Relaxed structures: In2Ge2O7

A uniaxial stress strained In2Ge2O7 along [110]. Positive strain is tensile. The atoms and the rest of the lattice relaxed, so that the only stress is the imposed one.

In2Ge2O7 (Fd-3m), relaxed in HSE06 (VASP):
{"group": "Fd-3m", "origin": 2, "cell": {"a": 9.724}, "sites": [["Ge", "16c", 0, 0, 0], ["In", "16d", 0, 0, 0.5], ["O", "8b", 0.125, 0.125, 0.625], ["O", "48f", 0.0786, 0.375, 0.375]]}

In2Ge2O7 (Fd-3m), -1.2% uniaxial strain along [110], relaxed in HSE06 (VASP):
{"group": "Imma", "cell": {"a": 6.794, "b": 6.92, "c": 9.743}, "sites": [["Ge", "4a", 0, 0, 0], ["Ge", "4d", 0.25, 0.25, 0.75], ["In", "4b", 0, 0, 0.5], ["In", "4c", 0.25, 0.25, 0.25], ["O", "4e", 0, 0.25, 0.0795], ["O", "4e", 0, 0.25, 0.3763], ["O", "4e", 0, 0.25, 0.6728], ["O", "16j", 0.2045, 0.047, 0.8753]]}

In2Ge2O7 (Fd-3m), -1.2% uniaxial strain along [110], relaxed in PBEsol (Quantum ESPRESSO):
{"group": "Imma", "cell": {"a": 6.813, "b": 6.94, "c": 9.772}, "sites": [["Ge", "4a", 0, 0, 0], ["Ge", "4d", 0.25, 0.25, 0.75], ["In", "4b", 0, 0, 0.5], ["In", "4c", 0.25, 0.25, 0.25], ["O", "4e", 0, 0.25, 0.0804], ["O", "4e", 0, 0.25, 0.3763], ["O", "4e", 0, 0.25, 0.6713], ["O", "16j", 0.2056, 0.0458, 0.8752]]}

In2Ge2O7 (Fd-3m), -1.2% uniaxial strain along [110], relaxed in r2SCAN (VASP):
{"group": "Imma", "cell": {"a": 6.815, "b": 6.94, "c": 9.774}, "sites": [["Ge", "4a", 0, 0, 0], ["Ge", "4d", 0.25, 0.25, 0.75], ["In", "4b", 0, 0, 0.5], ["In", "4c", 0.25, 0.25, 0.25], ["O", "4e", 0, 0.25, 0.0793], ["O", "4e", 0, 0.25, 0.3764], ["O", "4e", 0, 0.25, 0.6725], ["O", "16j", 0.2045, 0.0469, 0.8752]]}

In2Ge2O7 (Fd-3m), +1.2% uniaxial strain along [110], relaxed in HSE06 (VASP):
{"group": "Imma", "cell": {"a": 6.833, "b": 6.959, "c": 9.707}, "sites": [["Ge", "4a", 0, 0, 0], ["Ge", "4d", 0.25, 0.25, 0.75], ["In", "4b", 0, 0, 0.5], ["In", "4c", 0.25, 0.25, 0.25], ["O", "4e", 0, 0.25, 0.0801], ["O", "4e", 0, 0.25, 0.3763], ["O", "4e", 0, 0.25, 0.6723], ["O", "16j", 0.2042, 0.0474, 0.8754]]}

In2Ge2O7 (Fd-3m), +1.2% uniaxial strain along [110], relaxed in PBEsol (Quantum ESPRESSO):
{"group": "Imma", "cell": {"a": 6.854, "b": 6.979, "c": 9.735}, "sites": [["Ge", "4a", 0, 0, 0], ["Ge", "4d", 0.25, 0.25, 0.75], ["In", "4b", 0, 0, 0.5], ["In", "4c", 0.25, 0.25, 0.25], ["O", "4e", 0, 0.25, 0.0809], ["O", "4e", 0, 0.25, 0.3763], ["O", "4e", 0, 0.25, 0.6709], ["O", "16j", 0.2053, 0.0462, 0.8753]]}

In2Ge2O7 (Fd-3m), +1.2% uniaxial strain along [110], relaxed in r2SCAN (VASP):
{"group": "Imma", "cell": {"a": 6.857, "b": 6.98, "c": 9.737}, "sites": [["Ge", "4a", 0, 0, 0], ["Ge", "4d", 0.25, 0.25, 0.75], ["In", "4b", 0, 0, 0.5], ["In", "4c", 0.25, 0.25, 0.25], ["O", "4e", 0, 0.25, 0.0799], ["O", "4e", 0, 0.25, 0.3764], ["O", "4e", 0, 0.25, 0.6721], ["O", "16j", 0.2042, 0.0473, 0.8753]]}

In2Ge2O7 (Fd-3m), +2.4% uniaxial strain along [110], relaxed in HSE06 (VASP):
{"group": "Imma", "cell": {"a": 6.793, "b": 7.041, "c": 9.692}, "sites": [["Ge", "4a", 0, 0, 0], ["Ge", "4d", 0.25, 0.25, 0.75], ["In", "4b", 0, 0, 0.5], ["In", "4c", 0.25, 0.25, 0.25], ["O", "4e", 0, 0.25, 0.0816], ["O", "4e", 0, 0.25, 0.3777], ["O", "4e", 0, 0.25, 0.6733], ["O", "16j", 0.2048, 0.0485, 0.8758]]}

In2Ge2O7 (Fd-3m), +2.4% uniaxial strain along [110], relaxed in PBEsol (Quantum ESPRESSO):
{"group": "Imma", "cell": {"a": 6.815, "b": 7.062, "c": 9.72}, "sites": [["Ge", "4a", 0, 0, 0], ["Ge", "4d", 0.25, 0.25, 0.75], ["In", "4b", 0, 0, 0.5], ["In", "4c", 0.25, 0.25, 0.25], ["O", "4e", 0, 0.25, 0.0822], ["O", "4e", 0, 0.25, 0.3776], ["O", "4e", 0, 0.25, 0.6716], ["O", "16j", 0.2059, 0.0472, 0.8755]]}

In2Ge2O7 (Fd-3m), +2.4% uniaxial strain along [110], relaxed in r2SCAN (VASP):
{"group": "Imma", "cell": {"a": 6.819, "b": 7.063, "c": 9.72}, "sites": [["Ge", "4a", 0, 0, 0], ["Ge", "4d", 0.25, 0.25, 0.75], ["In", "4b", 0, 0, 0.5], ["In", "4c", 0.25, 0.25, 0.25], ["O", "4e", 0, 0.25, 0.0812], ["O", "4e", 0, 0.25, 0.3777], ["O", "4e", 0, 0.25, 0.6728], ["O", "16j", 0.2047, 0.0483, 0.8756]]}

In2Ge2O7 (Fd-3m), +2.4% uniaxial strain along [110], other dimensions held, relaxed in HSE06 (VASP):
{"group": "Imma", "cell": {"a": 6.876, "b": 7.041, "c": 9.724}, "sites": [["Ge", "4a", 0, 0, 0], ["Ge", "4d", 0.25, 0.25, 0.75], ["In", "4b", 0, 0, 0.5], ["In", "4c", 0.25, 0.25, 0.25], ["O", "4e", 0, 0.25, 0.081], ["O", "4e", 0, 0.25, 0.3767], ["O", "4e", 0, 0.25, 0.6727], ["O", "16j", 0.204, 0.0483, 0.8756]]}

In2Ge2O7 (Fd-3m), +2.4% uniaxial strain along [110], other dimensions held, relaxed in PBEsol (Quantum ESPRESSO):
{"group": "Imma", "cell": {"a": 6.896, "b": 7.062, "c": 9.753}, "sites": [["Ge", "4a", 0, 0, 0], ["Ge", "4d", 0.25, 0.25, 0.75], ["In", "4b", 0, 0, 0.5], ["In", "4c", 0.25, 0.25, 0.25], ["O", "4e", 0, 0.25, 0.0818], ["O", "4e", 0, 0.25, 0.3767], ["O", "4e", 0, 0.25, 0.6712], ["O", "16j", 0.2052, 0.047, 0.8755]]}

In2Ge2O7 (Fd-3m), +2.4% uniaxial strain along [110], other dimensions held, relaxed in r2SCAN (VASP):
{"group": "Imma", "cell": {"a": 6.897, "b": 7.063, "c": 9.755}, "sites": [["Ge", "4a", 0, 0, 0], ["Ge", "4d", 0.25, 0.25, 0.75], ["In", "4b", 0, 0, 0.5], ["In", "4c", 0.25, 0.25, 0.25], ["O", "4e", 0, 0.25, 0.0808], ["O", "4e", 0, 0.25, 0.3768], ["O", "4e", 0, 0.25, 0.6724], ["O", "16j", 0.2041, 0.0481, 0.8755]]}
